Relaxed structures: Ta2Te

Sheets with different numbers of (001) layers were taken from layered Ta2Te, stacked as in the bulk. Each sheet stands free in vacuum, and its atoms and in-plane lattice relaxed.

A sheet of Ta2Te (P4/nmm), 1 layer, relaxed in rev-vdW-DF2 (Quantum ESPRESSO):
6
Lattice="3.4483 0 0 0 3.4483 0 0 0 20.7223" pbc="T T F"
Te 0 1.724 6.496
Ta 1.724 0 8.079
Ta 0 1.724 9.591
Ta 1.724 0 11.131
Ta 0 1.724 12.644
Te 1.724 0 14.226

A sheet of Ta2Te (P4/nmm), 2 layers, relaxed in rev-vdW-DF2 (Quantum ESPRESSO):
12
Lattice="3.447 0 0 0 3.447 0 0 0 31.6173" pbc="T T F"
Te 0 1.723 6.472
Ta 1.723 0 8.045
Ta 0 1.723 9.559
Ta 1.723 0 11.1
Ta 0 1.723 12.617
Te 1.723 0 14.204
Te 0 1.723 17.413
Ta 1.723 0 19
Ta 0 1.723 20.518
Ta 1.723 0 22.058
Ta 0 1.723 23.573
Te 1.723 0 25.146
